Crystal record: W3TiV2C6 (P3m1)

This crystal was derived from Ta3TiV2C6 (P3m1; itself made from TaC by substitution) by replacing Ta by W.

How was it computed?
We optimised the atoms and lattice with plane-wave r2SCAN in our DFT code, keeping the symmetry. For comparison we relaxed it with the hybrid HSE06 (our DFT code) and PBEsol (our DFT code).

Computing times, on virtual CPUs of a shared AMD EPYC server
Method | k-points | One run
r2SCAN (our DFT code) | 13×13×2 | 50 s on 1 CPU
r2SCAN (VASP) | 13×13×2 | not given
PBEsol (our DFT code) | 13×13×2 | 22 s on 1 CPU
r2SCAN+SOC (our DFT code) | 13×13×2 | 2.5 min on 1 CPU
HSE06 (our DFT code) | 12×12×2 | 68 s on 6 CPUs
One run is the wall time to compute the 12-atom cell from scratch, at fixed geometry with those k-points, plus any analysis of its bands, orbitals and charges, which differs between methods.

A machine-learned potential finds that this structure, once disturbed, distorts and gains at least 11 meV per atom. The formation energy's elemental references include diamond-cubic C. HSE06 tends to make a metal's bands too wide and its moments too large, so a GGA is often nearer to measurement. The density of states is a broadened average over interpolated bands, and can be 20% or more from the value at the Fermi level itself.

Where are the atoms?
Trigonal, P3m1 (No. 156), with a = 3.031 Å, c = 14.887 Å
C 1b (1/3, 2/3, 0.9251), 1a (0, 0, 0.7556), 1c (2/3, 1/3, 0.5836), 1b (1/3, 2/3, 0.4119), 1a (0, 0, 0.2413), 1c (2/3, 1/3, 0.0831)
Ti 1c (2/3, 1/3, 0.8413)
V 1a (0, 0, 0.0048), 1b (1/3, 2/3, 0.1592)
W 1b (1/3, 2/3, 0.6713), 1a (0, 0, 0.4972), 1c (2/3, 1/3, 0.3257)

What does the calculation predict?
Formation energy (eV/atom): r2SCAN gives −0.269, HSE06 gives −0.218, PBEsol gives −0.256
Volume per atom (Å³): r2SCAN gives 9.87, HSE06 gives 9.68, PBEsol gives 9.70
Bulk modulus (GPa): PBEsol gives 344
Density of states within 0.4 eV of E_F (states/eV per atom): r2SCAN gives 0.47, HSE06 gives 0.39, PBEsol gives 0.48

It has no band gap in r2SCAN, and the states at the Fermi level are mainly W d and V d. It has none in HSE06 either.

What is known of its stability?
At 0 K, PBEsol finds no imaginary vibration at the zone centre, though the machine-learned potential PET-OMAD-S finds it unstable, with imaginary vibration in a supercell of 48 atoms (down to 153i cm⁻¹).